Relaxed structures: CaCdCu4O6

Biaxial strain was applied to CaCdCu4O6 in the (100) plane. Positive strain is tensile. Indices refer to the conventional cell of the ordered crystal (Pmm2). The atoms and the rest of the lattice relaxed, so that the only stress is the imposed one.

CaCdCu4O6 (Pmm2), relaxed in r2SCAN+SOC:
{"group": "Pmm2", "cell": {"a": 4.039, "b": 10.016, "c": 3.553}, "sites": [["Ca", "1d", 0.5, 0.5, 0.8662], ["Cd", "1a", 0, 0, 0.1398], ["Cu", "2g", 0, 0.3331, 0.3636], ["Cu", "2h", 0.5, 0.1623, 0.6305], ["O", "1b", 0, 0.5, 0.1334], ["O", "1c", 0.5, 0, 0.8926], ["O", "2g", 0, 0.1642, 0.5972], ["O", "2h", 0.5, 0.3308, 0.3928]]}

CaCdCu4O6 (Pmm2), relaxed in HSE12s:
{"group": "Pmm2", "cell": {"a": 4.052, "b": 9.971, "c": 3.551}, "sites": [["Ca", "1d", 0.5, 0.5, 0.878], ["Cd", "1a", 0, 0, 0.1279], ["Cu", "2g", 0, 0.3333, 0.367], ["Cu", "2h", 0.5, 0.162, 0.628], ["O", "1b", 0, 0.5, 0.1362], ["O", "1c", 0.5, 0, 0.8914], ["O", "2g", 0, 0.1634, 0.5908], ["O", "2h", 0.5, 0.3309, 0.3975]]}

CaCdCu4O6 (Pmm2), -3% biaxial strain in the (100) plane, relaxed in r2SCAN (doubtful: two programs disagree under PBEsol):
{"group": "Pmm2", "cell": {"a": 4.111, "b": 9.714, "c": 3.447}, "sites": [["Ca", "1d", 0.5, 0.5, 0.8476], ["Cd", "1a", 0, 0, 0.1584], ["Cu", "2g", 0, 0.3324, 0.3456], ["Cu", "2h", 0.5, 0.164, 0.6487], ["O", "1b", 0, 0.5, 0.0901], ["O", "1c", 0.5, 0, 0.9292], ["O", "2g", 0, 0.1672, 0.6262], ["O", "2h", 0.5, 0.3289, 0.3668]]}

CaCdCu4O6 (Pmm2), -3% biaxial strain in the (100) plane, relaxed in PBEsol (doubtful: two programs disagree under PBEsol):
{"group": "Pmm2", "cell": {"a": 4.098, "b": 9.622, "c": 3.473}, "sites": [["Ca", "1d", 0.5, 0.5, 0.8491], ["Cd", "1a", 0, 0, 0.1604], ["Cu", "2g", 0, 0.3332, 0.3455], ["Cu", "2h", 0.5, 0.1635, 0.6477], ["O", "1b", 0, 0.5, 0.0849], ["O", "1c", 0.5, 0, 0.9304], ["O", "2g", 0, 0.1672, 0.625], ["O", "2h", 0.5, 0.3295, 0.3695]]}

CaCdCu4O6 (Pmm2), -3% biaxial strain in the (100) plane, relaxed in r2SCAN+SOC:
{"group": "Pmm2", "cell": {"a": 4.111, "b": 9.715, "c": 3.447}, "sites": [["Ca", "1d", 0.5, 0.5, 0.8476], ["Cd", "1a", 0, 0, 0.1585], ["Cu", "2g", 0, 0.3324, 0.3456], ["Cu", "2h", 0.5, 0.1639, 0.6486], ["O", "1b", 0, 0.5, 0.0902], ["O", "1c", 0.5, 0, 0.9292], ["O", "2g", 0, 0.1672, 0.6261], ["O", "2h", 0.5, 0.3289, 0.3669]]}

CaCdCu4O6 (Pmm2), -3% biaxial strain in the (100) plane, relaxed in HSE06:
{"group": "Pmm2", "cell": {"a": 4.125, "b": 9.701, "c": 3.491}, "sites": [["Ca", "1d", 0.5, 0.5, 0.8606], ["Cd", "1a", 0, 0, 0.1471], ["Cu", "2g", 0, 0.3333, 0.351], ["Cu", "2h", 0.5, 0.1631, 0.6437], ["O", "1b", 0, 0.5, 0.0943], ["O", "1c", 0.5, 0, 0.9245], ["O", "2g", 0, 0.166, 0.6155], ["O", "2h", 0.5, 0.33, 0.3766]]}

CaCdCu4O6 (Pmm2), -3% biaxial strain in the (100) plane, relaxed in HSE12s:
{"group": "Pmm2", "cell": {"a": 4.12, "b": 9.669, "c": 3.445}, "sites": [["Ca", "1d", 0.5, 0.5, 0.8591], ["Cd", "1a", 0, 0, 0.1469], ["Cu", "2g", 0, 0.3327, 0.3494], ["Cu", "2h", 0.5, 0.1635, 0.6458], ["O", "1b", 0, 0.5, 0.0933], ["O", "1c", 0.5, 0, 0.9272], ["O", "2g", 0, 0.1662, 0.6186], ["O", "2h", 0.5, 0.3294, 0.3729]]}

CaCdCu4O6 (Pmm2), -1.5% biaxial strain in the (100) plane, relaxed in r2SCAN (doubtful: two programs disagree under PBEsol):
{"group": "Pmm2", "cell": {"a": 4.075, "b": 9.864, "c": 3.501}, "sites": [["Ca", "1d", 0.5, 0.5, 0.8573], ["Cd", "1a", 0, 0, 0.1485], ["Cu", "2g", 0, 0.3328, 0.355], ["Cu", "2h", 0.5, 0.1631, 0.6391], ["O", "1b", 0, 0.5, 0.1127], ["O", "1c", 0.5, 0, 0.9101], ["O", "2g", 0, 0.1655, 0.6114], ["O", "2h", 0.5, 0.33, 0.3801]]}

CaCdCu4O6 (Pmm2), -1.5% biaxial strain in the (100) plane, relaxed in PBEsol (doubtful: two programs disagree under PBEsol):
{"group": "Pmm2", "cell": {"a": 4.061, "b": 9.771, "c": 3.527}, "sites": [["Ca", "1d", 0.5, 0.5, 0.8575], ["Cd", "1a", 0, 0, 0.1516], ["Cu", "2g", 0, 0.3335, 0.354], ["Cu", "2h", 0.5, 0.1627, 0.6391], ["O", "1b", 0, 0.5, 0.1063], ["O", "1c", 0.5, 0, 0.9125], ["O", "2g", 0, 0.1657, 0.6107], ["O", "2h", 0.5, 0.3305, 0.3822]]}

CaCdCu4O6 (Pmm2), -1.5% biaxial strain in the (100) plane, relaxed in r2SCAN+SOC:
{"group": "Pmm2", "cell": {"a": 4.075, "b": 9.865, "c": 3.5}, "sites": [["Ca", "1d", 0.5, 0.5, 0.8573], ["Cd", "1a", 0, 0, 0.1485], ["Cu", "2g", 0, 0.3328, 0.355], ["Cu", "2h", 0.5, 0.1631, 0.6391], ["O", "1b", 0, 0.5, 0.1128], ["O", "1c", 0.5, 0, 0.9101], ["O", "2g", 0, 0.1655, 0.6113], ["O", "2h", 0.5, 0.33, 0.3801]]}

CaCdCu4O6 (Pmm2), -1.5% biaxial strain in the (100) plane, relaxed in HSE06:
{"group": "Pmm2", "cell": {"a": 4.09, "b": 9.851, "c": 3.545}, "sites": [["Ca", "1d", 0.5, 0.5, 0.8694], ["Cd", "1a", 0, 0, 0.1382], ["Cu", "2g", 0, 0.3336, 0.3595], ["Cu", "2h", 0.5, 0.1624, 0.6351], ["O", "1b", 0, 0.5, 0.1151], ["O", "1c", 0.5, 0, 0.907], ["O", "2g", 0, 0.1647, 0.6018], ["O", "2h", 0.5, 0.3308, 0.3888]]}

CaCdCu4O6 (Pmm2), -1.5% biaxial strain in the (100) plane, relaxed in HSE12s:
{"group": "Pmm2", "cell": {"a": 4.086, "b": 9.818, "c": 3.499}, "sites": [["Ca", "1d", 0.5, 0.5, 0.869], ["Cd", "1a", 0, 0, 0.1368], ["Cu", "2g", 0, 0.3331, 0.3587], ["Cu", "2h", 0.5, 0.1627, 0.6364], ["O", "1b", 0, 0.5, 0.1154], ["O", "1c", 0.5, 0, 0.9086], ["O", "2g", 0, 0.1647, 0.6045], ["O", "2h", 0.5, 0.3303, 0.3856]]}

CaCdCu4O6 (Pmm2), +1.5% biaxial strain in the (100) plane, relaxed in r2SCAN (doubtful: two programs disagree under PBEsol):
{"group": "Pmm2", "cell": {"a": 4.004, "b": 10.164, "c": 3.607}, "sites": [["Ca", "1d", 0.5, 0.5, 0.8736], ["Cd", "1a", 0, 0, 0.1329], ["Cu", "2g", 0, 0.3335, 0.3709], ["Cu", "2h", 0.5, 0.1616, 0.6229], ["O", "1b", 0, 0.5, 0.1516], ["O", "1c", 0.5, 0, 0.877], ["O", "2g", 0, 0.1634, 0.5841], ["O", "2h", 0.5, 0.3312, 0.4045]]}

CaCdCu4O6 (Pmm2), +1.5% biaxial strain in the (100) plane, relaxed in PBEsol (doubtful: two programs disagree under PBEsol):
{"group": "Pmm2", "cell": {"a": 3.988, "b": 10.068, "c": 3.634}, "sites": [["Ca", "1d", 0.5, 0.5, 0.8705], ["Cd", "1a", 0, 0, 0.139], ["Cu", "2g", 0, 0.3342, 0.368], ["Cu", "2h", 0.5, 0.1613, 0.625], ["O", "1b", 0, 0.5, 0.1419], ["O", "1c", 0.5, 0, 0.8823], ["O", "2g", 0, 0.1639, 0.5844], ["O", "2h", 0.5, 0.3315, 0.4057]]}

CaCdCu4O6 (Pmm2), +1.5% biaxial strain in the (100) plane, relaxed in r2SCAN+SOC:
{"group": "Pmm2", "cell": {"a": 4.004, "b": 10.166, "c": 3.607}, "sites": [["Ca", "1d", 0.5, 0.5, 0.8736], ["Cd", "1a", 0, 0, 0.1329], ["Cu", "2g", 0, 0.3334, 0.3709], ["Cu", "2h", 0.5, 0.1616, 0.623], ["O", "1b", 0, 0.5, 0.1517], ["O", "1c", 0.5, 0, 0.8771], ["O", "2g", 0, 0.1633, 0.5839], ["O", "2h", 0.5, 0.3312, 0.4046]]}

CaCdCu4O6 (Pmm2), +1.5% biaxial strain in the (100) plane, relaxed in HSE06:
{"group": "Pmm2", "cell": {"a": 4.021, "b": 10.151, "c": 3.653}, "sites": [["Ca", "1d", 0.5, 0.5, 0.8843], ["Cd", "1a", 0, 0, 0.1243], ["Cu", "2g", 0, 0.3341, 0.374], ["Cu", "2h", 0.5, 0.1611, 0.6202], ["O", "1b", 0, 0.5, 0.1516], ["O", "1c", 0.5, 0, 0.8764], ["O", "2g", 0, 0.1629, 0.5768], ["O", "2h", 0.5, 0.3315, 0.4107]]}

CaCdCu4O6 (Pmm2), +1.5% biaxial strain in the (100) plane, relaxed in HSE12s:
{"group": "Pmm2", "cell": {"a": 4.019, "b": 10.117, "c": 3.605}, "sites": [["Ca", "1d", 0.5, 0.5, 0.8865], ["Cd", "1a", 0, 0, 0.12], ["Cu", "2g", 0, 0.3335, 0.3747], ["Cu", "2h", 0.5, 0.1613, 0.6197], ["O", "1b", 0, 0.5, 0.1548], ["O", "1c", 0.5, 0, 0.8759], ["O", "2g", 0, 0.1625, 0.5783], ["O", "2h", 0.5, 0.3312, 0.4087]]}

CaCdCu4O6 (Pmm2), +3% biaxial strain in the (100) plane, relaxed in r2SCAN (doubtful: two programs disagree under PBEsol):
{"group": "Pmm2", "cell": {"a": 3.97, "b": 10.315, "c": 3.661}, "sites": [["Ca", "1d", 0.5, 0.5, 0.8796], ["Cd", "1a", 0, 0, 0.1277], ["Cu", "2g", 0, 0.3338, 0.3772], ["Cu", "2h", 0.5, 0.1609, 0.6165], ["O", "1b", 0, 0.5, 0.1675], ["O", "1c", 0.5, 0, 0.8635], ["O", "2g", 0, 0.1629, 0.5719], ["O", "2h", 0.5, 0.3313, 0.4153]]}

CaCdCu4O6 (Pmm2), +3% biaxial strain in the (100) plane, relaxed in PBEsol (doubtful: two programs disagree under PBEsol):
{"group": "Pmm2", "cell": {"a": 3.952, "b": 10.217, "c": 3.688}, "sites": [["Ca", "1d", 0.5, 0.5, 0.8747], ["Cd", "1a", 0, 0, 0.1354], ["Cu", "2g", 0, 0.3346, 0.3733], ["Cu", "2h", 0.5, 0.1606, 0.6196], ["O", "1b", 0, 0.5, 0.1561], ["O", "1c", 0.5, 0, 0.8701], ["O", "2g", 0, 0.1636, 0.5728], ["O", "2h", 0.5, 0.3315, 0.4161]]}

CaCdCu4O6 (Pmm2), +3% biaxial strain in the (100) plane, relaxed in r2SCAN+SOC:
{"group": "Pmm2", "cell": {"a": 3.969, "b": 10.316, "c": 3.66}, "sites": [["Ca", "1d", 0.5, 0.5, 0.8795], ["Cd", "1a", 0, 0, 0.1278], ["Cu", "2g", 0, 0.3337, 0.3771], ["Cu", "2h", 0.5, 0.161, 0.6166], ["O", "1b", 0, 0.5, 0.1676], ["O", "1c", 0.5, 0, 0.8636], ["O", "2g", 0, 0.1628, 0.5717], ["O", "2h", 0.5, 0.3313, 0.4154]]}

CaCdCu4O6 (Pmm2), +3% biaxial strain in the (100) plane, relaxed in HSE06:
{"group": "Pmm2", "cell": {"a": 3.987, "b": 10.301, "c": 3.707}, "sites": [["Ca", "1d", 0.5, 0.5, 0.8899], ["Cd", "1a", 0, 0, 0.1196], ["Cu", "2g", 0, 0.3342, 0.3799], ["Cu", "2h", 0.5, 0.1605, 0.6141], ["O", "1b", 0, 0.5, 0.1667], ["O", "1c", 0.5, 0, 0.8638], ["O", "2g", 0, 0.1625, 0.5658], ["O", "2h", 0.5, 0.3313, 0.4202]]}

CaCdCu4O6 (Pmm2), +3% biaxial strain in the (100) plane, relaxed in HSE12s:
{"group": "Pmm2", "cell": {"a": 3.986, "b": 10.267, "c": 3.659}, "sites": [["Ca", "1d", 0.5, 0.5, 0.8935], ["Cd", "1a", 0, 0, 0.1138], ["Cu", "2g", 0, 0.3336, 0.3814], ["Cu", "2h", 0.5, 0.1607, 0.6128], ["O", "1b", 0, 0.5, 0.1713], ["O", "1c", 0.5, 0, 0.8622], ["O", "2g", 0, 0.1618, 0.5668], ["O", "2h", 0.5, 0.3312, 0.4187]]}

CaCdCu4O6 (Pmm2), +3% biaxial strain in the (100) plane, other dimensions held, relaxed in r2SCAN (doubtful: two programs disagree under PBEsol):
{"group": "Pmm2", "cell": {"a": 4.04, "b": 10.315, "c": 3.661}, "sites": [["Ca", "1d", 0.5, 0.5, 0.8964], ["Cd", "1a", 0, 0, 0.1117], ["Cu", "2g", 0, 0.334, 0.3841], ["Cu", "2h", 0.5, 0.1607, 0.61], ["O", "1b", 0, 0.5, 0.1752], ["O", "1c", 0.5, 0, 0.8554], ["O", "2g", 0, 0.1618, 0.5651], ["O", "2h", 0.5, 0.3323, 0.4215]]}

CaCdCu4O6 (Pmm2), +3% biaxial strain in the (100) plane, other dimensions held, relaxed in PBEsol (doubtful: two programs disagree under PBEsol):
{"group": "Pmm2", "cell": {"a": 4.024, "b": 10.217, "c": 3.688}, "sites": [["Ca", "1d", 0.5, 0.5, 0.8927], ["Cd", "1a", 0, 0, 0.1185], ["Cu", "2g", 0, 0.3348, 0.3809], ["Cu", "2h", 0.5, 0.1604, 0.6124], ["O", "1b", 0, 0.5, 0.1652], ["O", "1c", 0.5, 0, 0.8609], ["O", "2g", 0, 0.1623, 0.5658], ["O", "2h", 0.5, 0.3326, 0.4222]]}

CaCdCu4O6 (Pmm2), +3% biaxial strain in the (100) plane, other dimensions held, relaxed in r2SCAN+SOC:
{"group": "Pmm2", "cell": {"a": 4.039, "b": 10.316, "c": 3.66}, "sites": [["Ca", "1d", 0.5, 0.5, 0.8964], ["Cd", "1a", 0, 0, 0.1118], ["Cu", "2g", 0, 0.334, 0.3841], ["Cu", "2h", 0.5, 0.1607, 0.61], ["O", "1b", 0, 0.5, 0.1754], ["O", "1c", 0.5, 0, 0.8555], ["O", "2g", 0, 0.1617, 0.5649], ["O", "2h", 0.5, 0.3322, 0.4215]]}

CaCdCu4O6 (Pmm2), +3% biaxial strain in the (100) plane, other dimensions held, relaxed in HSE06:
{"group": "Pmm2", "cell": {"a": 4.056, "b": 10.301, "c": 3.707}, "sites": [["Ca", "1d", 0.5, 0.5, 0.9063], ["Cd", "1a", 0, 0, 0.1045], ["Cu", "2g", 0, 0.3344, 0.3859], ["Cu", "2h", 0.5, 0.1603, 0.6084], ["O", "1b", 0, 0.5, 0.1737], ["O", "1c", 0.5, 0, 0.8565], ["O", "2g", 0, 0.1616, 0.5598], ["O", "2h", 0.5, 0.3322, 0.4254]]}

CaCdCu4O6 (Pmm2), +3% biaxial strain in the (100) plane, other dimensions held, relaxed in HSE12s:
{"group": "Pmm2", "cell": {"a": 4.053, "b": 10.267, "c": 3.659}, "sites": [["Ca", "1d", 0.5, 0.5, 0.9092], ["Cd", "1a", 0, 0, 0.0993], ["Cu", "2g", 0, 0.3339, 0.3871], ["Cu", "2h", 0.5, 0.1605, 0.6074], ["O", "1b", 0, 0.5, 0.1777], ["O", "1c", 0.5, 0, 0.8552], ["O", "2g", 0, 0.1611, 0.5608], ["O", "2h", 0.5, 0.332, 0.424]]}
